Relaxed structures: NaMgBi

In NaMgBi, every Bi atom was replaced by P, As or Sb. Each began in the structure of NaMgBi, and the atoms and the lattice relaxed within its symmetry.

NaMgBi (P4/nmm), relaxed in PBEsol+D3(BJ)-ATM (our DFT code):
{"group": "P4/nmm", "origin": 2, "cell": {"a": 4.601, "c": 7.623}, "sites": [["Bi", "2c", 0.25, 0.25, 0.7613], ["Mg", "2a", 0.25, 0.75, 0], ["Na", "2c", 0.25, 0.25, 0.3495]]}

NaMgBi (P4/nmm), relaxed in AM05 (SIESTA):
{"group": "P4/nmm", "origin": 2, "cell": {"a": 4.708, "c": 7.845}, "sites": [["Bi", "2c", 0.25, 0.25, 0.764], ["Mg", "2a", 0.25, 0.75, 0], ["Na", "2c", 0.25, 0.25, 0.3458]]}

NaMgP (P4/nmm), relaxed in r2SCAN (our DFT code):
{"group": "P4/nmm", "origin": 2, "cell": {"a": 4.302, "c": 6.897}, "sites": [["Mg", "2a", 0.25, 0.75, 0], ["Na", "2c", 0.25, 0.25, 0.3706], ["P", "2c", 0.25, 0.25, 0.7898]]}

NaMgP (P4/nmm), relaxed in PBEsol+D3(BJ)-ATM (our DFT code):
{"group": "P4/nmm", "origin": 2, "cell": {"a": 4.216, "c": 6.804}, "sites": [["Mg", "2a", 0.25, 0.75, 0], ["Na", "2c", 0.25, 0.25, 0.3689], ["P", "2c", 0.25, 0.25, 0.7839]]}

NaMgP (P4/nmm), relaxed in r2SCAN+D4 (VASP):
{"group": "P4/nmm", "origin": 2, "cell": {"a": 4.273, "c": 6.876}, "sites": [["Mg", "2a", 0.25, 0.75, 0], ["Na", "2c", 0.25, 0.25, 0.3701], ["P", "2c", 0.25, 0.25, 0.7887]]}

NaMgAs (P4/nmm), relaxed in r2SCAN (our DFT code):
{"group": "P4/nmm", "origin": 2, "cell": {"a": 4.395, "c": 7.107}, "sites": [["As", "2c", 0.25, 0.25, 0.7844], ["Mg", "2a", 0.25, 0.75, 0], ["Na", "2c", 0.25, 0.25, 0.3673]]}

NaMgAs (P4/nmm), relaxed in PBEsol+D3(BJ)-ATM (our DFT code):
{"group": "P4/nmm", "origin": 2, "cell": {"a": 4.303, "c": 7.009}, "sites": [["As", "2c", 0.25, 0.25, 0.7778], ["Mg", "2a", 0.25, 0.75, 0], ["Na", "2c", 0.25, 0.25, 0.3649]]}

NaMgAs (P4/nmm), relaxed in r2SCAN+D4 (VASP):
{"group": "P4/nmm", "origin": 2, "cell": {"a": 4.38, "c": 7.078}, "sites": [["As", "2c", 0.25, 0.25, 0.7836], ["Mg", "2a", 0.25, 0.75, 0], ["Na", "2c", 0.25, 0.25, 0.3689]]}

NaMgSb (P4/nmm), relaxed in PBEsol+D3(BJ)-ATM (our DFT code):
{"group": "P4/nmm", "origin": 2, "cell": {"a": 4.527, "c": 7.479}, "sites": [["Mg", "2a", 0.25, 0.75, 0], ["Na", "2c", 0.25, 0.25, 0.3555], ["Sb", "2c", 0.25, 0.25, 0.7673]]}

NaMgSb (P4/nmm), relaxed in r2SCAN+D4 (VASP):
{"group": "P4/nmm", "origin": 2, "cell": {"a": 4.61, "c": 7.623}, "sites": [["Mg", "2a", 0.25, 0.75, 0], ["Na", "2c", 0.25, 0.25, 0.3564], ["Sb", "2c", 0.25, 0.25, 0.7728]]}

NaMgSb (P4/nmm), relaxed in AM05 (SIESTA):
{"group": "P4/nmm", "origin": 2, "cell": {"a": 4.628, "c": 7.674}, "sites": [["Mg", "2a", 0.25, 0.75, 0], ["Na", "2c", 0.25, 0.25, 0.3529], ["Sb", "2c", 0.25, 0.25, 0.7701]]}

NaMgSb (P4/nmm), held on the lattice of NaMgBi, relaxed in r2SCAN (our DFT code):
{"group": "P4/nmm", "origin": 2, "cell": {"a": 4.716, "c": 7.796}, "sites": [["Mg", "2a", 0.25, 0.75, 0], ["Na", "2c", 0.25, 0.25, 0.3601], ["Sb", "2c", 0.25, 0.25, 0.7795]]}

NaMgSb (P4/nmm), held on the lattice of NaMgBi, relaxed in PBEsol (VASP):
{"group": "P4/nmm", "origin": 2, "cell": {"a": 4.685, "c": 7.783}, "sites": [["Mg", "2a", 0.25, 0.75, 0], ["Na", "2c", 0.25, 0.25, 0.3585], ["Sb", "2c", 0.25, 0.25, 0.777]]}

NaMgSb (P4/nmm), held on the lattice of NaMgBi, relaxed in PBEsol+D3(BJ)-ATM (our DFT code):
{"group": "P4/nmm", "origin": 2, "cell": {"a": 4.601, "c": 7.622}, "sites": [["Mg", "2a", 0.25, 0.75, 0], ["Na", "2c", 0.25, 0.25, 0.3573], ["Sb", "2c", 0.25, 0.25, 0.7719]]}

NaMgSb (P4/nmm), held on the lattice of NaMgBi, relaxed in r2SCAN+D4 (VASP):
{"group": "P4/nmm", "origin": 2, "cell": {"a": 4.694, "c": 7.774}, "sites": [["Mg", "2a", 0.25, 0.75, 0], ["Na", "2c", 0.25, 0.25, 0.3567], ["Sb", "2c", 0.25, 0.25, 0.7779]]}
